Relaxed structures: Fe3Co4Sn2

In Fe3Co4Sn2, every Fe atom was replaced by Cr, Mn, Mo or Ru. Each began in the structure of Fe3Co4Sn2, and the atoms and the lattice relaxed within its symmetry.

Cr3Co4Sn2 (P-3m1), spin-polarized, not the ground state, relaxed in HSE06 (doubtful):
{"group": "P-3m1", "cell": {"a": 4.338, "c": 8.061}, "sites": [["Co", "2c", 0, 0, 0.3568], ["Co", "2d", "1/3", "2/3", 0.1126], ["Cr", "1a", 0, 0, 0], ["Cr", "2d", "1/3", "2/3", 0.4334], ["Sn", "2d", "1/3", "2/3", 0.7788]]}

Mn3Co4Sn2 (P-3m1), spin-polarized, relaxed in HSE06 (doubtful):
{"group": "P-3m1", "cell": {"a": 4.354, "c": 8.152}, "sites": [["Co", "2c", 0, 0, 0.356], ["Co", "2d", "1/3", "2/3", 0.109], ["Mn", "1a", 0, 0, 0], ["Mn", "2d", "1/3", "2/3", 0.4238], ["Sn", "2d", "1/3", "2/3", 0.7788]]}

Ru3Co4Sn2 (P-3m1), spin-polarized, not the ground state, relaxed in HSE06 (doubtful):
{"group": "P-3m1", "cell": {"a": 4.327, "c": 8.144}, "sites": [["Co", "2c", 0, 0, 0.3397], ["Co", "2d", "1/3", "2/3", 0.2343], ["Ru", "1a", 0, 0, 0], ["Ru", "2d", "1/3", "2/3", 0.5463], ["Sn", "2d", "1/3", "2/3", 0.875]]}

Ru3Co4Sn2 (P-3m1), held on the lattice of Fe3Co4Sn2, spin-polarized, relaxed in PBEsol:
{"group": "P-3m1", "cell": {"a": 4.129, "c": 7.711}, "sites": [["Co", "2c", 0, 0, 0.3421], ["Co", "2d", "1/3", "2/3", 0.1745], ["Ru", "1a", 0, 0, 0], ["Ru", "2d", "1/3", "2/3", 0.4788], ["Sn", "2d", "1/3", "2/3", 0.8314]]}

Ru3Co4Sn2 (P-3m1), held on the lattice of Fe3Co4Sn2, spin-polarized, relaxed in HSE06 (doubtful):
{"group": "P-3m1", "cell": {"a": 4.236, "c": 7.899}, "sites": [["Co", "2c", 0, 0, 0.3391], ["Co", "2d", "1/3", "2/3", 0.2295], ["Ru", "1a", 0, 0, 0], ["Ru", "2d", "1/3", "2/3", 0.5463], ["Sn", "2d", "1/3", "2/3", 0.8752]]}
